Relaxed structures: ZrSnS4

In ZrSnS4, a fraction x of the Zr atoms was replaced by Hf. Every composition used one cell of 12 atoms with 2 of these sites, and the atoms and the lattice relaxed.

ZrSnS4 (Cm), relaxed in r2SCAN+D3(BJ) (our DFT code):
{"group": "Cm", "cell": {"a": 6.348, "b": 3.666, "c": 11.864, "beta": 90.0}, "sites": [["S", "2a", 0, 0, 0.0049], ["S", "2a", 0.1667, 0.5, 0.7465], ["S", "2a", 0.3333, 0, 0.2481], ["S", "2a", 0.5, 0.5, 0.5005], ["Sn", "2a", 0.3333, 0, 0.6235], ["Zr", "2a", 0.1667, 0.5, 0.1265]]}

ZrSnS4 (Cm), relaxed in rVV10 (our DFT code):
{"group": "Cm", "cell": {"a": 6.442, "b": 3.721, "c": 11.785, "beta": 90.01}, "sites": [["S", "2a", 0, 0, 0.9969], ["S", "2a", 0, 0, 0.5032], ["S", "2a", 0.1666, 0.5, 0.7507], ["S", "2a", 0.3333, 0, 0.2493], ["Sn", "2a", 0.1667, 0.5, 0.3761], ["Zr", "2a", 0.3333, 0, 0.8737]]}

ZrSnS4 (Cm), relaxed in vdW-DF3-opt1 (Quantum ESPRESSO):
{"group": "Cm", "cell": {"a": 6.339, "b": 3.662, "c": 11.706, "beta": 90.0}, "sites": [["S", "2a", 0.0001, 0, 0.5042], ["S", "2a", 0.1666, 0.5, 0.7494], ["S", "2a", 0.3334, 0, 0.2495], ["S", "2a", 0.4999, 0.5, 0.9971], ["Sn", "2a", 0.1668, 0.5, 0.3767], ["Zr", "2a", 0.3332, 0, 0.8731]]}

HfZrSn2S8 (Cm), relaxed in rVV10 (our DFT code):
{"group": "Cm", "cell": {"a": 24.463, "b": 3.711, "c": 6.427, "beta": 105.23}, "sites": [["Hf", "2a", 0.4369, 0.5, 0.6036], ["S", "2a", 0.1246, 0, 0.7911], ["S", "2a", 0.1246, 0.5, 0.2913], ["S", "2a", 0.2516, 0, 0.2514], ["S", "2a", 0.2516, 0.5, 0.7516], ["S", "2a", 0.3757, 0.5, 0.2113], ["S", "2a", 0.3758, 0, 0.707], ["S", "2a", 0.4981, 0, 0.5005], ["S", "2a", 0.4982, 0.5, 0.9959], ["Sn", "2a", 0.188, 0.5, 0.0213], ["Sn", "2a", 0.1881, 0, 0.5214], ["Zr", "2a", 0.4369, 0, 0.1037]]}

HfZrSn2S8 (Cm), relaxed in vdW-DF3-opt1 (Quantum ESPRESSO):
{"group": "Cm", "cell": {"a": 24.292, "b": 3.652, "c": 6.323, "beta": 105.08}, "sites": [["Hf", "2a", 0.4366, 0.5, 0.6034], ["S", "2a", 0.1247, 0, 0.7912], ["S", "2a", 0.1247, 0.5, 0.2914], ["S", "2a", 0.252, 0, 0.2519], ["S", "2a", 0.2521, 0.5, 0.752], ["S", "2a", 0.3751, 0.5, 0.211], ["S", "2a", 0.3753, 0, 0.7062], ["S", "2a", 0.4981, 0, 0.5008], ["S", "2a", 0.4983, 0.5, 0.9957], ["Sn", "2a", 0.1883, 0.5, 0.0215], ["Sn", "2a", 0.1883, 0, 0.5216], ["Zr", "2a", 0.4366, 0, 0.1034]]}

HfSnS4 (Cm), relaxed in vdW-DF3-opt1 (Quantum ESPRESSO):
{"group": "Cm", "cell": {"a": 6.306, "b": 3.643, "c": 11.749, "beta": 90.0}, "sites": [["Hf", "2a", 0.1667, 0.5, 0.1266], ["S", "2a", 0.0001, 0, 0.0044], ["S", "2a", 0.1666, 0.5, 0.7508], ["S", "2a", 0.3334, 0, 0.2487], ["S", "2a", 0.4999, 0.5, 0.496], ["Sn", "2a", 0.3332, 0, 0.6235]]}
